Relaxed structures: SnO

In SnO, one Sn atom in 16 was replaced by Fe or Te. All runs used one cell of 32 atoms, in which the atoms and the lattice relaxed.

Fe substituting for Sn in SnO (P4/nmm), 1 in 16, spin-polarized, relaxed in r2SCAN+rVV10:
{"group": "I4mm", "cell": {"a": 10.718, "c": 9.504}, "sites": [["Fe", "2a", 0, 0, 0.8171], ["O", "8c", 0.125, 0.125, 0.3694], ["O", "8c", 0.126, 0.126, 0.8752], ["O", "16e", 0.1242, 0.3746, 0.3739], ["Sn", "2a", 0, 0, 0.2483], ["Sn", "4b", 0, 0.5, 0.2534], ["Sn", "8c", 0.2482, 0.2482, 0.7519], ["Sn", "8d", 0, 0.2473, 0.4926], ["Sn", "8d", 0, 0.2524, 0.9951]]}

Fe substituting for Sn in SnO (P4/nmm), 1 in 16, spin-polarized, relaxed in rVV10:
{"group": "I4mm", "cell": {"a": 10.994, "c": 9.855}, "sites": [["Fe", "2a", 0, 0, 0.8257], ["O", "8c", 0.1247, 0.1247, 0.875], ["O", "8c", 0.1251, 0.1251, 0.3701], ["O", "16e", 0.1245, 0.3749, 0.3731], ["Sn", "2a", 0, 0, 0.2517], ["Sn", "4b", 0, 0.5, 0.2548], ["Sn", "8c", 0.248, 0.248, 0.7542], ["Sn", "8d", 0, 0.2476, 0.4903], ["Sn", "8d", 0, 0.2533, 0.9925]]}

Te substituting for Sn in SnO (P4/nmm), 1 in 16, relaxed in r2SCAN+rVV10:
{"group": "I4mm", "cell": {"a": 10.895, "c": 9.481}, "sites": [["O", "8c", 0.1253, 0.1253, 0.378], ["O", "8c", 0.1385, 0.1385, 0.8711], ["O", "16e", 0.1209, 0.3751, 0.3708], ["Sn", "2a", 0, 0, 0.2573], ["Sn", "4b", 0, 0.5, 0.2515], ["Sn", "8c", 0.2449, 0.2449, 0.2505], ["Sn", "8d", 0, 0.2509, 0.4948], ["Sn", "8d", 0, 0.2611, 0.9924], ["Te", "2a", 0, 0, 0.8259]]}

Te substituting for Sn in SnO (P4/nmm), 1 in 16, relaxed in rVV10:
{"group": "I4mm", "cell": {"a": 11.177, "c": 9.772}, "sites": [["O", "8c", 0.1252, 0.1252, 0.3772], ["O", "8c", 0.1378, 0.1378, 0.8723], ["O", "16e", 0.1212, 0.3752, 0.3707], ["Sn", "2a", 0, 0, 0.2583], ["Sn", "4b", 0, 0.5, 0.2531], ["Sn", "8c", 0.2456, 0.2456, 0.2529], ["Sn", "8d", 0, 0.25, 0.4928], ["Sn", "8d", 0, 0.2618, 0.9906], ["Te", "2a", 0, 0, 0.8265]]}
